Relaxed structures: ZnGeN2

One point defect at a time was put into ZnGeN2: N vacancy; Ge vacancy; O interstitial. The perfect cell has 32 atoms. Its lattice was held, and the atoms relaxed.

A neutral N vacancy in ZnGeN2 (I-42d), 32-atom cell, relaxed in PBEsol (VASP):
{"group": "C2", "cell": {"a": 9.086, "b": 9.086, "c": 9.873, "beta": 117.4}, "sites": [["Ge", "4c", 0.1843, 0.3146, 0.6231], ["Ge", "4c", 0.1854, 0.0503, 0.1191], ["Ge", "4c", 0.1859, 0.5649, 0.1239], ["Ge", "4c", 0.1884, 0.8113, 0.6277], ["N", "2a", 0, 0.4537, 0], ["N", "2b", 0, 0.2004, 0.5], ["N", "2b", 0, 0.7043, 0.5], ["N", "4c", 0.1295, 0.4375, 0.7434], ["N", "4c", 0.1394, 0.6931, 0.2481], ["N", "4c", 0.1407, 0.9398, 0.7524], ["N", "4c", 0.1421, 0.1836, 0.2469], ["N", "4c", 0.2484, 0.6747, 0.9999], ["N", "4c", 0.2492, 0.9221, 0.5013], ["Zn", "4c", 0.0595, 0.3107, 0.8737], ["Zn", "4c", 0.0639, 0.0633, 0.374], ["Zn", "4c", 0.0654, 0.8127, 0.8743], ["Zn", "4c", 0.066, 0.5658, 0.377]]}

A neutral O interstitial in ZnGeN2 (I-42d), 32-atom cell, relaxed in PBEsol (VASP):
33
Lattice="4.5429 -4.5429 0 -4.5429 -4.5429 0 4.5429 0 -8.7653" pbc="T T T"
Zn 4.483 -0.032 -8.712
N 3.379 -3.385 -7.8
N 3.214 -7.941 -7.682
N 1.268 -5.675 -7.685
N 5.82 -5.646 -7.727
Zn 4.473 -6.747 -6.659
Ge 2.362 -4.501 -6.732
Ge 6.769 -4.521 -6.588
Zn 4.543 -2.246 -6.586
N 1.393 -3.211 -5.845
N 3.351 -5.524 -5.511
N 5.633 -3.543 -5.486
N 3.432 -0.929 -5.523
O 1.236 -3.911 -4.583
Zn 2.174 -6.766 -4.395
Ge 4.492 -4.54 -4.402
Zn 2.349 -2.149 -4.327
Ge -0.257 -4.697 -4.115
N 3.519 -3.434 -3.273
N 0.94 -1.142 -3.316
N 0.882 -5.8 -3.154
N -1.18 -3.396 -3.208
Zn 2.213 -4.573 -2.24
Ge -0.054 -2.275 -2.216
Ge -0.057 -6.933 -2.092
Zn -2.389 -4.581 -2.108
N 1.111 -3.267 -1.168
N -1.19 -5.856 -1.088
N 3.381 -5.796 -1.127
N 1.093 -7.861 -0.995
Zn 0.02 -4.569 -0.107
Ge 2.278 -6.802 -0.023
Ge 2.205 -2.296 -0.02
